Relaxed structures from a DFT study of interstitial Cl in RuSi (P213)

They can include metastable forms and reference structures, such as a clean host or a free molecule. Learned potentials proposed many of the starting structures, and made any amorphous part.

A periodic cell (ClRu36Si36, charge -1), relaxed in r2SCAN:
73
Lattice="0 -4.7051 -9.4102 -9.4102 0 4.7051 -4.7051 9.4102 0" pbc="T T T"
Ru -5.26 2.916 -7.609
Si -2.763 -2.765 -7.504
Si -5.148 -4.34 -6.744
Si -5.125 0.432 -6.653
Ru -2.77 -0.384 -6.646
Si -5.145 5.127 -6.645
Ru -7.576 -0.508 -6.463
Ru -7.638 4.159 -6.543
Ru -6.815 -3.127 -5.64
Si -4.019 -1.702 -5.365
Ru -1.842 -2.858 -5.275
Ru -11.217 1.767 -5.29
Ru -6.472 1.828 -5.27
Si -9.001 -1.948 -5.149
Si -9.01 2.776 -5.133
Si -4.243 2.759 -5.127
Si -11.498 4.139 -4.354
Si -6.395 4.191 -4.434
Si -11.341 -0.408 -4.329
Si -1.918 -0.401 -4.294
Si -6.665 -0.305 -4.252
Cl -5.206 -2.881 -4.205
Ru -4.144 0.509 -4.211
Ru -8.845 0.598 -4.157
Ru -4.159 5.228 -4.179
Ru -8.889 -4.158 -4.145
Ru -8.447 4.931 -3.95
Ru -9.985 -1.801 -2.951
Ru -5.214 2.841 -2.863
Ru -9.997 2.897 -2.905
Ru -5.292 7.554 -2.925
Si -2.781 1.928 -2.776
Si -12.21 1.984 -2.79
Si -7.465 1.937 -2.726
Si -7.408 6.582 -2.696
Si -7.63 -2.715 -2.636
Ru -5.46 -1.434 -2.603
Si -9.856 0.464 -1.965
Si -5.132 5.091 -1.934
Ru -2.864 -0.597 -1.812
Si -4.982 0.616 -1.825
Ru -2.91 4.144 -1.785
Ru -12.315 4.181 -1.817
Si -9.765 4.992 -1.781
Ru -7.755 -0.528 -1.701
Ru -7.574 4.055 -1.641
Ru -1.791 1.789 -0.578
Ru -11.223 1.843 -0.55
Ru -6.518 1.793 -0.47
Ru -11.211 6.473 -0.532
Ru -6.502 6.491 -0.508
Si -9.045 -1.944 -0.389
Si -9.024 2.744 -0.389
Si -4.282 2.791 -0.377
Si -4.339 7.448 -0.421
Si -8.991 7.463 -0.404
Si -6.697 -0.43 0.444
Si -11.354 4.276 0.417
Si -6.623 8.981 0.39
Ru -4.112 0.553 0.531
Si -6.603 4.301 0.508
Ru -4.164 5.281 0.537
Ru -8.943 0.543 0.568
Ru -8.846 5.252 0.601
Si -7.583 2.067 1.729
Ru -9.99 2.917 1.803
Ru -9.968 7.595 1.769
Ru -5.175 2.872 1.867
Si -12.165 6.572 1.903
Si -7.473 6.664 1.934
Si -9.849 0.376 2.772
Si -9.8 5.122 2.784
Ru -12.42 8.704 2.859

A periodic cell (ClRu36Si36, charge +1), relaxed in r2SCAN:
73
Lattice="0 -4.7051 -9.4102 -9.4102 0 4.7051 -4.7051 9.4102 0" pbc="T T T"
Ru -5.319 2.894 -7.634
Si -2.929 -2.776 -7.415
Si -5.139 -4.289 -6.662
Si -5.152 0.442 -6.666
Si -5.204 5.052 -6.647
Ru -7.634 -0.565 -6.472
Ru -2.954 -0.509 -6.52
Ru -7.643 4.181 -6.481
Ru -6.532 -2.93 -5.327
Ru -11.233 1.793 -5.302
Ru -6.529 1.818 -5.284
Ru -1.813 -2.858 -5.245
Si -9.086 -1.972 -5.221
Si -4.299 -1.915 -5.157
Si -8.995 2.747 -5.121
Si -4.339 2.793 -5.141
Si -11.391 4.089 -4.469
Si -11.432 -0.371 -4.39
Ru -8.94 -4.236 -4.252
Si -1.984 -0.396 -4.309
Si -6.627 -0.343 -4.284
Si -6.686 4.344 -4.286
Ru -4.156 0.61 -4.179
Ru -4.156 5.335 -4.197
Ru -8.859 0.568 -4.139
Ru -8.927 5.274 -4.11
Ru -10.262 -1.835 -3.094
Si -11.426 5.966 -3.085
Ru -5.208 -1.717 -2.97
Ru -5.287 2.956 -2.954
Si -2.789 1.989 -2.855
Ru -9.987 2.877 -2.929
Ru -5.334 7.636 -2.862
Si -12.203 1.908 -2.779
Si -7.451 1.938 -2.773
Si -7.525 6.667 -2.777
Cl -8.252 -2.215 -2.387
Si -9.876 0.367 -1.97
Si -5.145 5.155 -1.973
Si -5.091 0.522 -1.945
Ru -2.937 4.185 -1.865
Ru -2.947 -0.534 -1.807
Ru -12.326 4.11 -1.837
Ru -7.59 4.158 -1.81
Si -9.732 4.975 -1.779
Ru -7.398 -0.373 -1.709
Ru -1.875 1.794 -0.686
Ru -11.203 1.797 -0.578
Ru -11.112 6.479 -0.574
Ru -6.548 6.511 -0.569
Ru -6.48 1.91 -0.533
Si -8.984 2.755 -0.431
Si -4.285 2.811 -0.414
Si -8.968 7.483 -0.408
Si -4.36 7.501 -0.45
Si -9.037 -1.805 -0.225
Si -11.378 4.284 0.388
Si -6.629 4.314 0.409
Si -6.668 9.02 0.383
Si -6.577 -0.307 0.482
Ru -8.88 0.558 0.537
Ru -4.168 0.57 0.541
Ru -4.185 5.299 0.507
Ru -8.828 5.248 0.571
Ru -9.975 2.924 1.755
Ru -5.271 2.938 1.812
Ru -9.95 7.601 1.786
Si -7.495 1.978 1.875
Si -12.162 6.644 1.887
Si -7.506 6.672 1.933
Si -9.863 0.421 2.746
Si -9.824 5.114 2.765
Ru -12.343 8.836 2.822

A periodic cell (ClRu36Si36, atomic moments summing to 1 μB), relaxed in r2SCAN:
73
Lattice="0 -4.7051 -9.4102 -9.4102 0 4.7051 -4.7051 9.4102 0" pbc="T T T"
Ru -5.265 2.915 -7.605
Si -2.764 -2.772 -7.508
Si -5.156 -4.337 -6.745
Ru -2.761 -0.378 -6.662
Si -5.128 0.436 -6.656
Si -5.149 5.127 -6.646
Ru -7.58 -0.516 -6.46
Ru -7.645 4.163 -6.541
Ru -6.81 -3.114 -5.606
Si -4.006 -1.679 -5.385
Ru -1.845 -2.857 -5.27
Ru -11.216 1.769 -5.285
Ru -6.481 1.828 -5.267
Si -9.012 -1.943 -5.142
Si -9.013 2.773 -5.131
Si -4.246 2.758 -5.131
Si -6.389 4.197 -4.446
Si -11.34 -0.41 -4.333
Si -1.918 -0.4 -4.296
Si -6.662 -0.313 -4.251
Si -11.501 4.142 -4.338
Ru -8.903 -4.163 -4.153
Cl -5.17 -2.862 -4.225
Ru -4.151 0.508 -4.212
Ru -4.159 5.231 -4.178
Ru -8.847 0.596 -4.145
Ru -8.448 4.925 -3.945
Ru -9.981 -1.805 -2.948
Ru -9.997 2.9 -2.901
Ru -5.216 2.851 -2.87
Ru -5.285 7.562 -2.923
Si -2.778 1.931 -2.783
Si -12.212 1.987 -2.791
Si -7.466 1.949 -2.736
Si -7.399 6.583 -2.696
Si -7.643 -2.742 -2.635
Ru -5.459 -1.474 -2.584
Si -9.851 0.463 -1.954
Si -4.977 0.619 -1.852
Si -5.129 5.096 -1.934
Ru -2.87 -0.601 -1.813
Ru -2.908 4.144 -1.788
Ru -12.316 4.182 -1.815
Si -9.779 4.991 -1.766
Ru -7.742 -0.539 -1.723
Ru -7.575 4.064 -1.641
Ru -1.798 1.79 -0.581
Ru -11.222 1.843 -0.547
Ru -6.513 1.782 -0.494
Ru -11.212 6.479 -0.523
Ru -6.503 6.491 -0.504
Si -9.044 -1.941 -0.392
Si -9.02 2.741 -0.39
Si -4.283 2.791 -0.379
Si -8.976 7.454 -0.386
Si -4.339 7.453 -0.419
Si -6.694 -0.432 0.436
Si -11.356 4.275 0.422
Si -6.629 8.979 0.388
Ru -4.123 0.547 0.525
Si -6.601 4.304 0.509
Ru -4.166 5.283 0.534
Ru -8.932 0.541 0.563
Ru -8.846 5.248 0.605
Si -7.57 2.056 1.733
Ru -9.987 2.913 1.805
Ru -9.978 7.596 1.776
Ru -5.183 2.871 1.86
Si -12.174 6.575 1.912
Si -7.477 6.663 1.938
Si -9.851 0.38 2.768
Si -9.802 5.12 2.788
Ru -12.41 8.717 2.868

A periodic cell (ClRu36Si36, charge +1), relaxed in r2SCAN:
73
Lattice="0 -4.7051 -9.4102 -9.4102 0 4.7051 -4.7051 9.4102 0" pbc="T T T"
Ru -5.31 2.904 -7.59
Si -2.819 -2.767 -7.421
Si -5.087 -4.286 -6.555
Si -5.181 0.415 -6.616
Si -5.171 5.132 -6.613
Ru -2.988 -0.571 -6.491
Ru -7.662 -0.455 -6.397
Ru -7.618 4.156 -6.437
Ru -6.544 -2.87 -5.194
Ru -1.851 -2.914 -5.223
Ru -11.24 1.739 -5.204
Ru -6.523 1.813 -5.211
Si -9.05 -1.907 -5.063
Si -4.342 -1.912 -5.063
Si -9.047 2.771 -5.094
Si -4.322 2.799 -5.113
Si -2.003 -0.463 -4.308
Si -11.409 -0.448 -4.288
Si -6.675 -0.382 -4.207
Si -6.681 4.305 -4.242
Ru -8.91 -4.116 -4.102
Ru -8.899 0.589 -4.108
Ru -4.167 0.555 -4.149
Si -11.365 4.363 -4.146
Ru -8.89 5.29 -4.106
Ru -4.149 5.305 -4.139
Ru -10.062 -1.798 -2.904
Ru -10.019 2.919 -2.891
Ru -5.269 2.936 -2.909
Ru -5.28 -1.764 -2.824
Si -12.256 1.986 -2.78
Si -7.5 1.963 -2.772
Si -2.758 1.956 -2.794
Ru -5.284 7.577 -2.847
Si -7.511 -2.77 -2.748
Si -7.476 6.642 -2.746
Si -9.991 0.414 -1.984
Si -5.009 0.573 -2.023
Ru -7.703 -0.585 -1.869
Si -9.852 5.114 -1.908
Si -5.123 5.139 -1.942
Ru -2.901 -0.568 -1.763
Ru -7.644 4.149 -1.792
Ru -2.917 4.15 -1.806
Ru -12.369 4.207 -1.795
Ru -6.451 1.794 -0.603
Ru -1.824 1.793 -0.566
Ru -11.366 1.88 -0.585
Ru -11.213 6.458 -0.512
Ru -6.515 6.463 -0.513
Si -9.102 -1.903 -0.421
Si -9.071 2.782 -0.443
Si -4.283 2.792 -0.378
Si -8.819 7.304 -0.372
Si -4.337 7.424 -0.361
Si -5.99 -0.71 -0.297
Ru -9.282 0.485 0.293
Si -11.391 4.237 0.439
Si -6.665 4.262 0.412
Si -6.634 9.018 0.441
Ru -4.127 0.561 0.569
Ru -8.846 5.199 0.614
Ru -4.193 5.231 0.589
Cl -7.319 0.191 1.102
Ru -9.917 2.857 1.833
Ru -5.357 2.899 1.82
Ru -9.911 7.556 1.859
Si -12.183 6.631 1.997
Si -7.511 6.65 2.003
Si -7.59 2.169 2.107
Si -9.85 0.389 2.799
Si -9.876 5.128 2.8
Ru -12.307 8.8 3.144

A periodic cell (ClRu80Si80, charge +1), relaxed in r2SCAN:
161
Lattice="4.7051 9.4102 9.4102 9.4102 -4.7051 9.4102 4.7051 9.4102 -9.4102" pbc="T T T"
Ru 6.509 8.795 -6.519
Si 5.108 7.453 -5.116
Si 7.469 8.985 -4.297
Ru 5.294 10.028 -4.153
Si 7.539 13.796 -4.206
Ru 5.266 5.268 -4.139
Ru 4.151 7.645 -2.931
Ru 8.854 7.624 -2.938
Ru 8.873 12.324 -2.91
Si 6.649 6.65 -2.78
Si 6.674 11.355 -2.76
Si 8.989 5.105 -1.953
Si 4.299 5.125 -1.936
Si 8.999 9.82 -1.944
Si 9.011 14.537 -1.936
Ru 6.502 4.149 -1.797
Ru 11.199 8.845 -1.825
Ru 6.505 8.86 -1.811
Ru 12.268 6.454 -0.68
Ru 2.909 1.768 -0.599
Ru 7.63 6.504 -0.59
Ru 7.624 11.206 -0.569
Si 5.142 2.764 -0.446
Si 5.128 7.494 -0.427
Si 9.834 7.455 -0.434
Si 9.829 12.183 -0.419
Si 12.128 9.051 0.336
Si 7.486 4.303 0.406
Si 12.168 4.273 0.383
Si 2.802 4.356 0.441
Si 7.479 8.998 0.393
Si 7.468 13.695 0.414
Ru 0.481 0.448 0.474
Ru 9.956 5.241 0.542
Ru 9.955 9.981 0.546
Ru 9.975 14.671 0.547
Ru 5.304 5.309 0.55
Ru 5.279 9.974 0.553
Ru 13.28 7.562 1.612
Si 2.724 1.267 1.655
Ru 8.856 2.909 1.789
Ru 4.256 3 1.757
Ru 4.155 7.639 1.787
Ru 8.849 7.616 1.774
Ru 8.846 12.327 1.786
Ru 8.817 16.978 1.791
Si 6.658 1.956 1.936
Si 6.66 6.662 1.933
Si 6.651 11.348 1.935
Si 11.346 11.34 1.935
Si 11.347 16.002 1.947
Si 11.208 6.601 2.002
Si 13.67 9.773 2.741
Si 13.641 5.024 2.773
Si 8.992 5.11 2.763
Si 4.352 5.217 2.778
Si 8.985 9.829 2.753
Si 8.994 14.523 2.763
Si 4.43 0.268 2.94
Ru 6.533 4.174 2.915
Ru 11.206 4.151 2.917
Ru 6.513 8.855 2.905
Ru 11.164 8.859 2.909
Ru 11.196 13.543 2.913
Ru 3.027 1.772 4.128
Ru 7.637 1.795 4.134
Ru 12.32 1.786 4.149
Ru 7.64 6.506 4.14
Ru 7.626 11.205 4.14
Ru 12.335 11.185 4.134
Ru 12.326 15.887 4.144
Ru 12.361 6.538 4.167
Si 5.182 2.788 4.308
Si 9.841 2.762 4.295
Si 5.159 7.503 4.319
Si 9.839 7.475 4.299
Si 9.831 12.172 4.294
Si 14.53 12.174 4.287
Si 14.522 7.596 4.511
Si 7.503 -0.405 5.126
Si 7.499 4.302 5.122
Si 12.188 4.321 5.124
Si 7.492 8.998 5.111
Si 12.162 8.994 5.123
Si 7.478 13.701 5.123
Si 12.17 13.686 5.116
Ru 5.3 0.558 5.27
Ru 9.986 0.559 5.28
Ru 5.286 5.275 5.265
Ru 9.983 5.266 5.266
Ru 5.277 9.967 5.255
Ru 9.977 9.974 5.274
Ru 14.667 9.965 5.275
Ru 14.669 14.651 5.255
Ru 8.866 -1.791 6.474
Ru 8.86 2.911 6.491
Ru 4.157 7.625 6.518
Ru 8.868 7.608 6.491
Ru 8.859 12.331 6.497
Ru 13.536 12.305 6.492
Si 6.638 -2.763 6.575
Si 6.663 1.95 6.633
Si 11.362 1.945 6.64
Si 6.668 6.623 6.625
Ru 13.511 7.639 6.588
Si 11.344 11.347 6.647
Si 16.063 11.342 6.638
Si 6.646 11.36 6.602
Si 11.323 6.644 6.672
Si 9.011 0.41 7.485
Si 9.008 5.107 7.46
Si 13.711 5.135 7.473
Si 8.997 9.82 7.457
Si 13.699 9.844 7.499
Ru 11.207 -0.575 7.646
Ru 6.504 4.147 7.609
Ru 11.205 4.142 7.62
Ru 6.511 8.814 7.557
Ru 15.908 8.844 7.62
Ru 15.876 13.515 7.607
Ru 11.176 8.851 7.66
Ru 7.614 1.809 8.829
Ru 12.339 1.808 8.837
Ru 7.623 6.465 8.84
Ru 17.02 11.182 8.843
Si 9.756 -1.991 8.9
Ru 12.315 6.484 8.873
Ru 12.299 11.201 8.866
Si 9.832 2.759 9.003
Si 9.834 7.445 9.002
Si 5.083 7.473 8.976
Si 14.53 7.469 9.003
Si 14.514 12.163 8.992
Si 7.445 8.786 9.679
Si 7.469 4.267 9.82
Si 12.177 4.283 9.822
Si 12.162 8.993 9.851
Ru 9.975 0.577 9.982
Ru 9.971 5.25 9.965
Ru 9.931 9.969 10.035
Ru 14.672 9.965 9.97
Ru 8.841 2.908 11.198
Ru 8.859 7.577 11.206
Ru 13.571 7.609 11.201
Si 11.376 6.598 11.347
Si 11.381 1.934 11.366
Si 16.034 11.339 11.357
Cl 10.579 -2.226 11.745
Si 8.991 5.1 12.17
Si 13.717 5.119 12.171
Si 13.716 9.818 12.179
Ru 11.195 4.142 12.307
Ru 11.263 8.807 12.335
Ru 15.911 8.847 12.328
Ru 11.425 -0.369 12.402
Ru 12.366 1.892 13.61
Ru 12.339 6.473 13.555
Si 9.846 7.428 13.701
Si 14.539 7.464 13.689
Si 12.172 4.275 14.53
Si 13.699 5.096 16.862

A periodic cell (ClRu36Si36, charge +1), relaxed in HSE06:
73
Lattice="0 -4.7051 -9.4102 -9.4102 0 4.7051 -4.7051 9.4102 0" pbc="T T T"
Ru -5.332 2.908 -7.646
Si -2.921 -2.768 -7.421
Si -5.133 -4.296 -6.658
Si -5.15 0.436 -6.662
Si -5.2 5.063 -6.653
Ru -7.647 -0.578 -6.461
Ru -2.967 -0.528 -6.511
Ru -7.65 4.168 -6.472
Ru -6.526 -2.95 -5.323
Ru -1.802 -2.865 -5.255
Ru -11.215 1.786 -5.313
Ru -6.517 1.804 -5.29
Si -9.093 -1.972 -5.22
Si -4.307 -1.918 -5.149
Si -8.992 2.748 -5.112
Si -4.339 2.786 -5.139
Si -11.399 4.096 -4.468
Si -11.431 -0.366 -4.396
Ru -8.953 -4.23 -4.258
Si -1.989 -0.392 -4.311
Si -6.644 -0.348 -4.278
Si -6.684 4.347 -4.292
Ru -4.147 0.617 -4.165
Ru -4.143 5.342 -4.183
Ru -8.859 0.586 -4.126
Ru -8.9 5.288 -4.104
Ru -10.269 -1.835 -3.108
Si -11.456 5.996 -3.072
Ru -5.216 -1.714 -2.976
Ru -5.294 2.969 -2.964
Ru -9.998 2.904 -2.941
Ru -5.338 7.65 -2.879
Si -12.197 1.916 -2.774
Si -7.447 1.939 -2.766
Si -2.786 1.99 -2.85
Si -7.518 6.675 -2.772
Cl -8.286 -2.183 -2.406
Si -9.872 0.368 -1.98
Si -5.139 5.151 -1.977
Si -5.093 0.504 -1.945
Ru -2.95 4.171 -1.852
Ru -2.955 -0.547 -1.798
Ru -12.343 4.109 -1.836
Ru -7.601 4.142 -1.795
Si -9.716 4.989 -1.79
Ru -7.404 -0.391 -1.699
Ru -1.867 1.786 -0.7
Ru -11.191 1.787 -0.595
Ru -11.092 6.468 -0.584
Ru -6.527 6.497 -0.584
Ru -6.466 1.896 -0.545
Si -8.984 2.745 -0.427
Si -4.287 2.802 -0.41
Si -8.968 7.481 -0.406
Si -4.363 7.491 -0.445
Si -9.034 -1.817 -0.227
Si -11.383 4.29 0.379
Si -6.631 4.313 0.405
Si -6.673 9.024 0.375
Si -6.581 -0.31 0.472
Ru -4.171 5.306 0.53
Ru -8.866 0.566 0.553
Ru -4.161 0.578 0.556
Ru -8.813 5.263 0.582
Ru -9.987 2.937 1.739
Ru -5.283 2.946 1.805
Ru -9.958 7.614 1.777
Si -7.49 1.978 1.886
Si -12.152 6.642 1.893
Si -7.498 6.671 1.94
Si -9.862 0.418 2.738
Si -9.818 5.112 2.758
Ru -12.353 8.816 2.84

A periodic cell (ClRu36Si36, net moment 1 μB), relaxed in HSE06:
73
Lattice="0 -4.7051 -9.4102 -9.4102 0 4.7051 -4.7051 9.4102 0" pbc="T T T"
Ru -5.336 2.899 -7.637
Si -2.913 -2.75 -7.429
Si -5.136 -4.295 -6.663
Si -5.16 0.437 -6.664
Si -5.195 5.068 -6.66
Ru -7.656 -0.586 -6.454
Ru -2.989 -0.51 -6.506
Ru -7.648 4.171 -6.469
Ru -6.518 -2.945 -5.316
Ru -1.812 -2.87 -5.257
Ru -11.213 1.793 -5.316
Ru -6.518 1.801 -5.289
Si -9.102 -1.994 -5.202
Si -4.305 -1.919 -5.149
Si -8.991 2.75 -5.114
Si -4.343 2.785 -5.137
Si -11.399 4.094 -4.489
Si -11.442 -0.357 -4.401
Si -6.646 -0.353 -4.279
Si -1.995 -0.391 -4.312
Si -6.684 4.349 -4.292
Ru -8.916 -4.29 -4.237
Ru -4.151 0.621 -4.154
Ru -4.141 5.35 -4.193
Ru -8.854 0.596 -4.124
Ru -8.903 5.286 -4.102
Ru -10.276 -1.767 -3.087
Si -11.461 5.985 -3.072
Ru -5.218 -1.72 -2.975
Ru -5.295 2.972 -2.962
Ru -10.002 2.907 -2.942
Ru -5.343 7.652 -2.884
Si -12.198 1.916 -2.771
Si -7.447 1.938 -2.765
Si -2.79 1.993 -2.838
Si -7.52 6.673 -2.774
Cl -8.294 -2.185 -2.428
Si -9.871 0.38 -1.973
Si -5.138 5.161 -1.982
Si -5.094 0.499 -1.94
Ru -2.955 4.194 -1.854
Ru -2.962 -0.56 -1.793
Ru -12.34 4.104 -1.82
Ru -7.601 4.141 -1.796
Si -9.72 4.984 -1.788
Ru -7.398 -0.397 -1.706
Ru -1.873 1.771 -0.702
Ru -11.19 1.789 -0.589
Ru -11.09 6.463 -0.58
Ru -6.526 6.499 -0.586
Ru -6.464 1.896 -0.546
Si -8.983 2.746 -0.423
Si -4.281 2.804 -0.414
Si -8.963 7.473 -0.405
Si -4.357 7.507 -0.446
Si -9.042 -1.816 -0.241
Si -11.383 4.287 0.387
Si -6.627 4.315 0.403
Si -6.661 9.027 0.374
Si -6.578 -0.318 0.468
Ru -8.869 0.566 0.546
Ru -4.174 5.316 0.525
Ru -4.155 0.582 0.559
Ru -8.81 5.253 0.584
Ru -9.989 2.932 1.744
Ru -5.286 2.948 1.799
Ru -9.94 7.609 1.773
Si -7.488 1.97 1.89
Si -12.143 6.64 1.884
Si -7.502 6.672 1.941
Si -9.853 0.41 2.749
Si -9.82 5.108 2.761
Ru -12.342 8.81 2.799

A periodic cell (ClRu36Si36, charge -1), relaxed in HSE06:
73
Lattice="0 -4.7051 -9.4102 -9.4102 0 4.7051 -4.7051 9.4102 0" pbc="T T T"
Ru -5.265 2.927 -7.629
Si -2.75 -2.767 -7.507
Si -5.146 -4.347 -6.743
Si -5.123 0.435 -6.653
Si -5.141 5.118 -6.657
Ru -2.792 -0.421 -6.614
Ru -7.594 -0.514 -6.465
Ru -7.64 4.147 -6.54
Ru -6.783 -3.133 -5.661
Ru -1.822 -2.869 -5.295
Si -4.042 -1.719 -5.345
Ru -11.196 1.759 -5.3
Ru -6.46 1.817 -5.284
Si -8.983 -1.96 -5.15
Si -4.25 2.75 -5.122
Si -9 2.79 -5.117
Si -11.484 4.165 -4.38
Si -6.419 4.182 -4.422
Si -11.338 -0.404 -4.338
Si -1.92 -0.397 -4.283
Si -6.68 -0.313 -4.257
Cl -5.221 -2.893 -4.186
Ru -4.131 0.525 -4.199
Ru -4.157 5.231 -4.157
Ru -8.865 -4.141 -4.135
Ru -8.838 0.609 -4.143
Ru -8.435 4.961 -3.938
Ru -9.992 -1.78 -2.97
Ru -5.225 2.843 -2.863
Ru -10.001 2.916 -2.92
Ru -5.312 7.568 -2.932
Si -2.766 1.93 -2.773
Si -12.195 1.984 -2.784
Si -7.467 1.93 -2.709
Si -7.418 6.588 -2.688
Si -7.607 -2.688 -2.646
Ru -5.479 -1.415 -2.629
Si -9.86 0.459 -1.973
Si -5.138 5.079 -1.932
Ru -2.873 -0.601 -1.798
Si -4.996 0.593 -1.818
Ru -2.929 4.13 -1.78
Ru -12.335 4.16 -1.799
Si -9.746 4.997 -1.804
Ru -7.78 -0.53 -1.681
Ru -7.581 4.034 -1.623
Ru -11.209 1.826 -0.567
Ru -1.773 1.788 -0.59
Ru -11.206 6.463 -0.551
Ru -6.511 1.771 -0.468
Ru -6.489 6.474 -0.525
Si -9.05 -1.946 -0.375
Si -9.029 2.731 -0.388
Si -4.285 2.784 -0.376
Si -4.34 7.434 -0.422
Si -9.012 7.471 -0.42
Si -6.716 -0.435 0.446
Si -11.361 4.281 0.406
Si -6.622 8.991 0.384
Ru -4.1 0.57 0.543
Si -6.613 4.308 0.501
Ru -8.938 0.55 0.59
Ru -8.835 5.276 0.6
Ru -4.135 5.291 0.561
Si -7.585 2.057 1.749
Ru -9.995 2.942 1.783
Ru -5.181 2.902 1.842
Ru -9.982 7.605 1.757
Si -12.16 6.577 1.907
Si -7.471 6.675 1.93
Si -9.839 0.372 2.778
Si -9.791 5.128 2.774
Ru -12.436 8.685 2.869

A periodic cell (ClRu36Si36, net moment 1 μB), relaxed in HSE06:
73
Lattice="0 -4.7051 -9.4102 -9.4102 0 4.7051 -4.7051 9.4102 0" pbc="T T T"
Ru -5.275 2.92 -7.632
Si -2.745 -2.78 -7.515
Si -5.149 -4.344 -6.72
Si -5.122 0.438 -6.664
Si -5.16 5.1 -6.651
Ru -2.792 -0.421 -6.628
Ru -7.602 -0.522 -6.466
Ru -7.646 4.144 -6.54
Ru -6.763 -3.097 -5.588
Si -4.043 -1.724 -5.388
Ru -1.822 -2.874 -5.294
Ru -11.194 1.767 -5.299
Ru -6.466 1.821 -5.289
Si -8.996 -1.959 -5.148
Si -8.997 2.789 -5.109
Si -4.257 2.75 -5.131
Si -11.465 4.182 -4.373
Si -6.434 4.188 -4.417
Si -11.333 -0.401 -4.344
Si -1.928 -0.403 -4.289
Si -6.682 -0.3 -4.277
Ru -4.14 0.524 -4.201
Ru -4.153 5.237 -4.151
Ru -8.886 -4.155 -4.143
Cl -5.186 -2.809 -4.122
Ru -8.843 0.61 -4.14
Ru -8.459 4.976 -3.943
Ru -9.996 -1.789 -2.969
Ru -10.003 2.913 -2.916
Ru -5.222 2.86 -2.875
Ru -5.3 7.573 -2.926
Si -2.748 1.936 -2.795
Si -12.194 1.986 -2.792
Si -7.462 1.932 -2.722
Si -7.391 6.569 -2.682
Si -7.663 -2.747 -2.635
Ru -5.525 -1.354 -2.565
Si -9.874 0.462 -1.976
Si -5.128 5.077 -1.929
Ru -2.878 -0.626 -1.799
Si -4.917 0.668 -1.835
Ru -2.921 4.13 -1.782
Ru -12.346 4.152 -1.798
Si -9.737 4.988 -1.8
Ru -7.794 -0.555 -1.714
Ru -7.575 4.029 -1.625
Ru -11.211 1.821 -0.566
Ru -1.779 1.783 -0.602
Ru -11.208 6.463 -0.561
Ru -6.502 1.749 -0.495
Ru -6.48 6.462 -0.524
Si -9.057 -1.944 -0.371
Si -9.023 2.724 -0.389
Si -4.277 2.79 -0.369
Si -8.994 7.449 -0.403
Si -4.329 7.435 -0.424
Si -6.712 -0.448 0.422
Si -11.365 4.279 0.404
Si -6.628 8.985 0.384
Ru -4.108 0.56 0.544
Si -6.621 4.299 0.504
Ru -8.925 0.549 0.584
Ru -8.837 5.269 0.598
Ru -4.133 5.291 0.555
Si -7.564 2.023 1.773
Ru -9.99 2.937 1.78
Ru -5.194 2.898 1.833
Ru -9.989 7.61 1.755
Si -12.168 6.584 1.916
Si -7.475 6.668 1.931
Si -9.843 0.369 2.771
Si -9.798 5.13 2.769
Ru -12.418 8.713 2.877

A periodic cell (ClRu36Si36, charge +1), relaxed in DD-RSH-CAM:
73
Lattice="0 -4.7051 -9.4102 -9.4102 0 4.7051 -4.7051 9.4102 0" pbc="T T T"
Ru -5.324 2.904 -7.643
Si -2.919 -2.768 -7.419
Si -5.136 -4.293 -6.663
Si -5.152 0.44 -6.666
Si -5.203 5.059 -6.649
Ru -7.644 -0.572 -6.467
Ru -2.963 -0.516 -6.511
Ru -7.647 4.176 -6.474
Ru -6.526 -2.946 -5.329
Ru -11.221 1.786 -5.311
Ru -6.519 1.81 -5.286
Ru -1.813 -2.862 -5.243
Si -9.087 -1.971 -5.217
Si -4.307 -1.915 -5.153
Si -8.992 2.746 -5.116
Si -4.339 2.79 -5.14
Si -11.394 4.085 -4.477
Si -11.429 -0.37 -4.392
Ru -8.947 -4.237 -4.257
Si -1.991 -0.393 -4.309
Si -6.639 -0.349 -4.285
Si -6.689 4.344 -4.287
Ru -4.156 0.618 -4.172
Ru -4.152 5.341 -4.187
Ru -8.857 0.584 -4.135
Ru -8.916 5.284 -4.109
Ru -10.26 -1.832 -3.098
Si -11.437 5.984 -3.087
Ru -5.211 -1.712 -2.975
Ru -5.29 2.961 -2.958
Si -2.786 1.989 -2.852
Ru -9.992 2.892 -2.932
Ru -5.339 7.641 -2.869
Si -12.199 1.912 -2.776
Si -7.448 1.935 -2.766
Si -7.524 6.671 -2.772
Cl -8.273 -2.198 -2.394
Si -9.872 0.368 -1.978
Si -5.142 5.151 -1.974
Si -5.091 0.513 -1.945
Ru -2.944 4.176 -1.855
Ru -2.956 -0.541 -1.801
Ru -12.334 4.114 -1.837
Ru -7.597 4.149 -1.8
Si -9.72 4.979 -1.782
Ru -7.397 -0.393 -1.709
Ru -1.866 1.79 -0.697
Ru -11.194 1.791 -0.587
Ru -11.105 6.47 -0.582
Ru -6.538 6.505 -0.577
Ru -6.468 1.907 -0.537
Si -8.982 2.747 -0.426
Si -4.284 2.807 -0.41
Si -8.971 7.482 -0.407
Si -4.362 7.493 -0.449
Si -9.043 -1.811 -0.222
Si -11.382 4.285 0.385
Si -6.63 4.315 0.407
Si -6.674 9.023 0.376
Si -6.581 -0.309 0.474
Ru -8.874 0.561 0.546
Ru -4.164 0.577 0.549
Ru -4.178 5.304 0.517
Ru -8.819 5.258 0.576
Ru -9.979 2.931 1.749
Ru -5.274 2.943 1.807
Ru -9.953 7.606 1.78
Si -7.49 1.98 1.88
Si -12.158 6.644 1.892
Si -7.5 6.673 1.937
Si -9.864 0.418 2.74
Si -9.819 5.111 2.762
Ru -12.352 8.828 2.83
